Computed properties of V5W3 (P4/mmm)

This crystal was derived from V5Mo3 (P4/mmm) by replacing Mo by W.

Method
We optimised the atoms and lattice with plane-wave r2SCAN in VASP, keeping the symmetry. We then ran RPA@r2SCAN (VASP) on the result. For comparison we relaxed it with PBEsol (VASP) and the machine-learned potential PET-OMAD-S.

Computing times, on virtual CPUs of a shared AMD EPYC server
Method | k-points | One run
r2SCAN (VASP) | 12×12×3 | not given
r2SCAN (GPAW) | 12×12×3 | 5 min on 8 CPUs
PBEsol (VASP) | 12×12×3 | not given
OFR2 (VASP) | 12×12×3 | not given
TPSS (VASP) | 12×12×3 | not given
RPA@r2SCAN (VASP) | n/a | not given
PET-OMAD-S | n/a | under 1 s on 1 CPU
One run is the wall time to compute the 8-atom cell from scratch, at fixed geometry with those k-points, plus any analysis of its bands, orbitals and charges, which differs between methods. The RPA's time for a cell covers about twenty starts of its program, on the primitive cell and several k-meshes, which count as one run.

The RPA's numerical error is about 5 meV per atom in a crystal with a clear gap and 15 in one without, or at times three times that, so it doesn't resolve smaller differences. The density of states is a broadened average over interpolated bands, and can be 20% or more from the value at the Fermi level itself.

Properties
Property | r2SCAN | PBEsol | RPA@r2SCAN | PET-OMAD-S
Formation energy (eV/atom) | −0.059 | −0.062 | −0.017 | −0.065
Volume per atom (Å³) | 14.21 | 13.90 | n/a | 13.93
Bulk modulus (GPa) | n/a | n/a | n/a | 212
Density of states at E_F (states/eV per atom) | 1.10 | 1.08 | n/a | n/a

It has no band gap in r2SCAN, and the states at the Fermi level are mainly V d and W d.

Stability
At 0 K, PET-OMAD-S finds no imaginary vibration in a supercell of 32 atoms.

Structure
The crystal is tetragonal (P4/mmm). Its primitive cell in extended XYZ format, in Å:
8
Lattice="0 2.1643 -2.1643 0 2.1643 2.1643 12.1356 0 0" pbc="T T T"
V 0 0 0
V 3.053 0 0
V 9.083 0 0
V 4.549 2.164 0
V 7.586 2.164 0
W 6.068 0 0
W 1.544 2.164 0
W 10.592 2.164 0